Relaxed structures: CaHgI2

Films of CaHgI2 with (11-20) faces were cut to different thicknesses. Each has the bulk's composition, and bare surfaces. Indices refer to the conventional cell of the ordered crystal (R-3m). The in-plane lattice was held at the bulk's, and all atoms relaxed.

CaHgI2 (R-3m), relaxed in HSE06 (our DFT code):
{"group": "R-3m", "cell": {"a": 4.519, "c": 32.812}, "sites": [["Ca", "3a", 0, 0, 0], ["Hg", "3b", 0, 0, 0.5], ["I", "6c", 0, 0, 0.2797]]}

CaHgI2 (R-3m), relaxed in WC (SIESTA) (doubtful: it relaxed to a cell whose proportions differ from the given one's by over 8%):
{"group": "R-3m", "cell": {"a": 4.298, "c": 27.894}, "sites": [["Ca", "3a", 0, 0, 0], ["Hg", "3b", 0, 0, 0.5], ["I", "6c", 0, 0, 0.2672]]}

The (11-20) surface of CaHgI2 (R-3m), 6.6 Å film, relaxed in HSE06 (our DFT code):
12
Lattice="11.0869 0.2229 0 -1.9947 7.57 0 0 0 17.3861" pbc="T T F"
I 1.167 1.788 6.342
I 7.926 6.005 6.342
Ca -0.997 3.785 6.688
Hg 5.543 0.111 6.906
Ca 0 0 8.693
I 8.602 2.218 8.693
Hg 4.546 3.896 8.693
I 0.491 5.575 8.693
Hg 5.543 0.111 10.48
Ca -0.997 3.785 10.698
I 1.167 1.788 11.044
I 7.926 6.005 11.044

The (11-20) surface of CaHgI2 (R-3m), 6.6 Å film, relaxed in PBEsol (our DFT code):
12
Lattice="9.9387 0 0 -1.9358 7.3465 0 0 0 17.3861" pbc="T T F"
I 1.23 1.724 6.395
I 6.773 5.623 6.395
Ca -0.968 3.673 6.663
Hg 4.969 0 7.068
Ca 0 0 8.693
I 7.516 1.979 8.693
Hg 4.001 3.673 8.693
I 0.487 5.368 8.693
Hg 4.969 0 10.318
Ca -0.968 3.673 10.723
I 1.23 1.724 10.991
I 6.773 5.623 10.991

The (11-20) surface of CaHgI2 (R-3m), 6.6 Å film, relaxed in r2SCAN (our DFT code):
12
Lattice="10.3408 0.0542 0 -1.9741 7.4918 0 0 0 17.3861" pbc="T T F"
I 1.218 1.769 6.36
I 7.149 5.777 6.36
Ca -0.987 3.746 6.654
Hg 5.17 0.027 7.016
Ca 0 0 8.693
I 7.887 2.054 8.693
Hg 4.183 3.773 8.693
I 0.479 5.492 8.693
Hg 5.17 0.027 10.371
Ca -0.987 3.746 10.732
I 1.218 1.769 11.026
I 7.149 5.777 11.026

The (11-20) surface of CaHgI2 (R-3m), 6.6 Å film, relaxed in WC (SIESTA):
12
Lattice="9.6243 -0.031 0 -1.8975 7.2011 0 0 0 17.3861" pbc="T T F"
I 1.303 1.688 6.408
I 6.424 5.482 6.408
Ca -0.949 3.601 6.625
Hg 4.812 -0.016 7.153
Ca 0 0 8.693
I 7.216 1.941 8.693
Hg 3.863 3.585 8.693
I 0.511 5.229 8.693
Hg 4.812 -0.016 10.233
Ca -0.949 3.601 10.761
I 1.303 1.688 10.978
I 6.424 5.482 10.978

The (11-20) surface of CaHgI2 (R-3m), 11.0 Å film, relaxed in HSE06 (our DFT code):
20
Lattice="11.0869 0.2229 0 -1.9947 7.57 0 0 0 21.7722" pbc="T T F"
I 1.175 1.81 6.217
I 7.917 5.983 6.217
Ca -0.997 3.785 6.68
Hg 5.543 0.111 7.279
Ca 0 0 8.483
I 8.652 2.247 8.697
I 0.44 5.546 8.697
Hg 4.546 3.896 9.015
Hg 5.543 0.111 10.886
I 1.303 1.675 10.886
Ca -0.997 3.785 10.886
I 7.789 6.118 10.886
Hg 4.546 3.896 12.757
I 8.652 2.247 13.075
I 0.44 5.546 13.075
Ca 0 0 13.289
Hg 5.543 0.111 14.494
Ca -0.997 3.785 15.093
I 1.175 1.81 15.555
I 7.917 5.983 15.555

The (11-20) surface of CaHgI2 (R-3m), 11.0 Å film, relaxed in PBEsol (our DFT code):
20
Lattice="9.9387 0 0 -1.9358 7.3465 0 0 0 21.7722" pbc="T T F"
I 1.251 1.758 6.345
I 6.751 5.589 6.345
Ca -0.968 3.673 6.71
Hg 4.969 0 7.528
Ca 0 0 8.54
I 7.547 1.993 8.744
I 0.456 5.354 8.744
Hg 4.001 3.673 9.223
Hg 4.969 0 10.886
I 1.333 1.608 10.886
Ca -0.968 3.673 10.886
I 6.67 5.738 10.886
Hg 4.001 3.673 12.549
I 7.547 1.993 13.028
I 0.456 5.354 13.028
Ca 0 0 13.232
Hg 4.969 0 14.244
Ca -0.968 3.673 15.062
I 1.251 1.758 15.427
I 6.751 5.589 15.427

The (11-20) surface of CaHgI2 (R-3m), 11.0 Å film, relaxed in r2SCAN (our DFT code):
20
Lattice="10.3408 0.0542 0 -1.9741 7.4918 0 0 0 21.7722" pbc="T T F"
I 1.236 1.797 6.265
I 7.13 5.749 6.265
Ca -0.987 3.746 6.659
Hg 5.17 0.027 7.413
Ca 0 0 8.499
I 7.924 2.077 8.706
I 0.442 5.469 8.706
Hg 4.183 3.773 9.146
Hg 5.17 0.027 10.886
I 1.33 1.649 10.886
Ca -0.987 3.746 10.886
I 7.036 5.896 10.886
Hg 4.183 3.773 12.626
I 7.924 2.077 13.066
I 0.442 5.469 13.066
Ca 0 0 13.274
Hg 5.17 0.027 14.359
Ca -0.987 3.746 15.114
I 1.236 1.797 15.507
I 7.13 5.749 15.507

The (11-20) surface of CaHgI2 (R-3m), 11.0 Å film, relaxed in WC (SIESTA):
20
Lattice="9.6243 -0.031 0 -1.8975 7.2011 0 0 0 21.7722" pbc="T T F"
I 1.351 1.732 6.408
I 6.375 5.438 6.408
Ca -0.949 3.601 6.663
Hg 4.812 -0.016 7.806
Ca 0 0 8.572
I 7.254 1.962 8.738
I 0.473 5.208 8.738
Hg 3.863 3.585 9.124
Hg 4.812 -0.016 10.886
I 1.403 1.573 10.886
Ca -0.949 3.601 10.886
I 6.323 5.597 10.886
Hg 3.863 3.585 12.649
I 7.254 1.962 13.034
I 0.473 5.208 13.034
Ca 0 0 13.2
Hg 4.812 -0.016 13.966
Ca -0.949 3.601 15.109
I 1.351 1.732 15.364
I 6.375 5.438 15.364

The (11-20) surface of CaHgI2 (R-3m), 15.4 Å film, relaxed in HSE06 (our DFT code):
28
Lattice="11.0869 0.2229 0 -1.9947 7.57 0 0 0 26.1583" pbc="T T F"
I 1.172 1.816 6.131
I 7.92 5.977 6.131
Ca -0.997 3.785 6.634
Hg 5.543 0.111 7.199
Ca 0 0 8.386
I 8.66 2.246 8.654
I 0.432 5.546 8.654
Hg 4.546 3.896 9.153
I 1.328 1.688 10.773
I 7.764 6.105 10.773
Hg 5.543 0.111 10.873
Ca -0.997 3.785 10.868
Ca 0 0 13.079
I 8.701 2.288 13.079
Hg 4.546 3.896 13.079
I 0.391 5.504 13.079
Hg 5.543 0.111 15.286
Ca -0.997 3.785 15.29
I 1.328 1.688 15.385
I 7.764 6.105 15.385
Hg 4.546 3.896 17.006
I 8.66 2.246 17.505
I 0.432 5.546 17.505
Ca 0 0 17.772
Hg 5.543 0.111 18.96
Ca -0.997 3.785 19.525
I 1.172 1.816 20.027
I 7.92 5.977 20.027

The (11-20) surface of CaHgI2 (R-3m), 15.4 Å film, relaxed in PBEsol (our DFT code):
28
Lattice="9.9387 0 0 -1.9358 7.3465 0 0 0 26.1583" pbc="T T F"
I 1.239 1.761 6.338
I 6.764 5.586 6.338
Ca -0.968 3.673 6.77
Hg 4.969 0 7.09
Ca 0 0 8.537
Hg 4.001 3.673 8.704
I 7.521 1.958 8.771
I 0.482 5.389 8.771
I 1.378 1.655 10.842
I 6.625 5.692 10.842
Ca -0.968 3.673 10.914
Hg 4.969 0 11.403
Ca 0 0 13.079
I 7.574 2.007 13.079
Hg 4.001 3.673 13.079
I 0.429 5.34 13.079
Hg 4.969 0 14.756
Ca -0.968 3.673 15.244
I 1.378 1.655 15.317
I 6.625 5.692 15.317
I 7.521 1.958 17.387
I 0.482 5.389 17.387
Hg 4.001 3.673 17.454
Ca 0 0 17.621
Hg 4.969 0 19.069
Ca -0.968 3.673 19.388
I 1.239 1.761 19.82
I 6.764 5.586 19.82

The (11-20) surface of CaHgI2 (R-3m), 15.4 Å film, relaxed in r2SCAN (our DFT code):
28
Lattice="10.3408 0.0542 0 -1.9741 7.4918 0 0 0 26.1583" pbc="T T F"
I 1.227 1.798 6.198
I 7.14 5.747 6.198
Ca -0.987 3.746 6.633
Hg 5.17 0.027 7.355
Ca 0 0 8.426
I 7.932 2.076 8.683
I 0.435 5.47 8.683
Hg 4.183 3.773 9.276
Hg 5.17 0.027 10.779
I 1.35 1.671 10.801
I 7.017 5.875 10.801
Ca -0.987 3.746 10.895
Ca 0 0 13.079
I 7.929 2.084 13.079
Hg 4.183 3.773 13.079
I 0.438 5.461 13.079
Ca -0.987 3.746 15.263
Hg 5.17 0.027 15.379
I 1.35 1.671 15.357
I 7.017 5.875 15.357
Hg 4.183 3.773 16.882
I 7.932 2.076 17.476
I 0.435 5.47 17.476
Ca 0 0 17.732
Hg 5.17 0.027 18.803
Ca -0.987 3.746 19.526
I 1.227 1.798 19.96
I 7.14 5.747 19.96

The (11-20) surface of CaHgI2 (R-3m), 15.4 Å film, relaxed in WC (SIESTA):
28
Lattice="9.6243 -0.031 0 -1.8975 7.2011 0 0 0 26.1583" pbc="T T F"
I 1.35 1.737 6.445
I 6.376 5.433 6.445
Ca -0.949 3.601 6.738
Hg 4.812 -0.016 7.718
Ca 0 0 8.597
I 7.258 1.956 8.814
I 0.469 5.214 8.814
Hg 3.863 3.585 9.305
Hg 4.812 -0.016 10.813
I 1.417 1.615 10.887
I 6.309 5.555 10.887
Ca -0.949 3.601 11.004
Ca 0 0 13.079
I 7.16 1.878 13.079
Hg 3.863 3.585 13.079
I 0.567 5.292 13.079
Ca -0.949 3.601 15.155
Hg 4.812 -0.016 15.345
I 1.417 1.615 15.272
I 6.309 5.555 15.272
Hg 3.863 3.585 16.853
I 7.258 1.956 17.344
I 0.469 5.214 17.344
Ca 0 0 17.562
Hg 4.812 -0.016 18.441
Ca -0.949 3.601 19.42
I 1.35 1.737 19.713
I 6.376 5.433 19.713

The (11-20) surface of CaHgI2 (R-3m), 19.7 Å film, relaxed in HSE06 (our DFT code):
36
Lattice="11.0869 0.2229 0 -1.9947 7.57 0 0 0 30.5444" pbc="T T F"
I 1.168 1.817 6.05
I 7.924 5.976 6.05
Ca -0.997 3.785 6.567
Hg 5.543 0.111 7.236
Ca 0 0 8.304
I 8.662 2.247 8.589
I 0.431 5.546 8.589
Hg 4.546 3.896 8.871
I 1.329 1.69 10.686
I 7.763 6.103 10.686
Ca -0.997 3.785 10.809
Hg 5.543 0.111 10.899
Hg 4.546 3.896 12.562
Ca 0 0 12.986
I 8.712 2.292 13.029
I 0.381 5.501 13.029
Hg 5.543 0.111 15.272
I 1.359 1.703 15.272
Ca -0.997 3.785 15.272
I 7.733 6.09 15.272
I 8.712 2.292 17.515
I 0.381 5.501 17.515
Ca 0 0 17.559
Hg 4.546 3.896 17.982
Hg 5.543 0.111 19.646
Ca -0.997 3.785 19.736
I 1.329 1.69 19.858
I 7.763 6.103 19.858
Hg 4.546 3.896 21.673
I 8.662 2.247 21.956
I 0.431 5.546 21.956
Ca 0 0 22.241
Hg 5.543 0.111 23.308
Ca -0.997 3.785 23.977
I 1.168 1.817 24.495
I 7.924 5.976 24.495

The (11-20) surface of CaHgI2 (R-3m), 19.7 Å film, relaxed in PBEsol (our DFT code):
36
Lattice="9.9387 0 0 -1.9358 7.3465 0 0 0 30.5444" pbc="T T F"
I 1.249 1.765 6.294
I 6.754 5.582 6.294
Ca -0.968 3.673 6.71
Hg 4.969 0 7.369
Ca 0 0 8.477
I 7.556 1.996 8.75
I 0.447 5.35 8.75
Hg 4.001 3.673 9.047
Hg 4.969 0 10.685
I 1.345 1.625 10.806
I 6.658 5.721 10.806
Ca -0.968 3.673 10.944
Hg 4.001 3.673 12.335
Ca 0 0 13.069
I 7.547 1.986 13.092
I 0.456 5.361 13.092
Hg 4.969 0 15.272
I 1.407 1.684 15.272
Ca -0.968 3.673 15.272
I 6.596 5.663 15.272
Ca 0 0 17.476
I 7.547 1.986 17.453
I 0.456 5.361 17.453
Hg 4.001 3.673 18.209
Ca -0.968 3.673 19.601
I 1.345 1.625 19.739
I 6.658 5.721 19.739
Hg 4.969 0 19.859
Hg 4.001 3.673 21.498
I 7.556 1.996 21.794
I 0.447 5.35 21.794
Ca 0 0 22.067
Hg 4.969 0 23.175
Ca -0.968 3.673 23.835
I 1.249 1.765 24.25
I 6.754 5.582 24.25

The (11-20) surface of CaHgI2 (R-3m), 19.7 Å film, relaxed in r2SCAN (our DFT code):
36
Lattice="10.3408 0.0542 0 -1.9741 7.4918 0 0 0 30.5444" pbc="T T F"
I 1.232 1.804 6.148
I 7.135 5.742 6.148
Ca -0.987 3.746 6.59
Hg 5.17 0.027 7.321
Ca 0 0 8.367
I 7.934 2.08 8.642
I 0.433 5.466 8.642
Hg 4.183 3.773 8.974
I 1.349 1.666 10.737
I 7.018 5.88 10.737
Hg 5.17 0.027 10.767
Ca -0.987 3.746 10.862
Hg 4.183 3.773 12.464
Ca 0 0 13.023
I 7.943 2.089 13.054
I 0.424 5.457 13.054
Hg 5.17 0.027 15.272
I 1.398 1.707 15.272
Ca -0.987 3.746 15.272
I 6.969 5.839 15.272
Ca 0 0 17.521
I 7.943 2.089 17.491
I 0.424 5.457 17.491
Hg 4.183 3.773 18.08
Ca -0.987 3.746 19.682
Hg 5.17 0.027 19.778
I 1.349 1.666 19.807
I 7.018 5.88 19.807
Hg 4.183 3.773 21.571
I 7.934 2.08 21.902
I 0.433 5.466 21.902
Ca 0 0 22.177
Hg 5.17 0.027 23.223
Ca -0.987 3.746 23.955
I 1.232 1.804 24.397
I 7.135 5.742 24.397
